Sr4Hg5La (P4/mmm)

This crystal was derived from Sr4Mg5La (P4/mmm) by replacing Mg by Hg.

How was it computed?
The geometry is from r2SCAN (our DFT code, 500 eV cutoff) under symmetry constraints. Values from the hybrid HSE06 (our DFT code) and PBEsol (our DFT code) follow a separate relaxation.

Computing times, on virtual CPUs of a shared Intel Xeon server
Method | k-points | One run
r2SCAN (our DFT code) | 8×8×2 | 2.2 min on 1 CPU
r2SCAN (VASP) | 8×8×2 | not given
PBEsol (our DFT code) | 8×8×2 | 90 s on 1 CPU
r2SCAN+rVV10 (our DFT code) | 8×8×2 | 1.7 min on 1 CPU
HSE06 (our DFT code) | 8×8×2 | 80 s on 8 CPUs
One run is the wall time to compute the 10-atom cell from scratch, at fixed geometry with those k-points, plus any analysis of its bands, orbitals and charges, which differs between methods.

HSE06 tends to make a metal's bands too wide and its moments too large, so a GGA is often nearer to measurement. The density of states is a broadened average over interpolated bands, and can be 20% or more from the value at the Fermi level itself.

What does the calculation predict?
Property | Method and value
Formation energy (eV/atom) | r2SCAN gives −0.586, HSE06 gives −0.549, PBEsol gives −0.577
Volume per atom (Å³) | r2SCAN gives 30.88, HSE06 gives 31.70, PBEsol gives 29.70
Bulk modulus (GPa) | PBEsol gives 37
Density of states at E_F (states/eV per atom) | r2SCAN gives 0.68, HSE06 gives 0.64, PBEsol gives 0.68
Shear modulus (GPa) | PBEsol gives 20
Debye temperature from elasticity (K) | PBEsol gives 167

It has no band gap in r2SCAN. It has none in HSE06 either.

What is known of its stability?
At 0 K, PBEsol finds no imaginary vibration at the zone centre.

Where are the atoms?
data_Sr4Hg5La
_symmetry_space_group_name_H-M 'P4/mmm'
_symmetry_Int_Tables_number 123
_cell_length_a 3.952
_cell_length_b 3.952
_cell_length_c 19.774
_cell_angle_alpha 90
_cell_angle_beta 90
_cell_angle_gamma 90
loop_
_atom_site_label
_atom_site_fract_x
_atom_site_fract_y
_atom_site_fract_z
Hg1 0.5 0.5 0.5
Hg2 0.5 0.5 0.0933
Hg3 0.5 0.5 0.2991
Sr1 0 0 0.1974
Sr2 0 0 0.3992
La1 0 0 0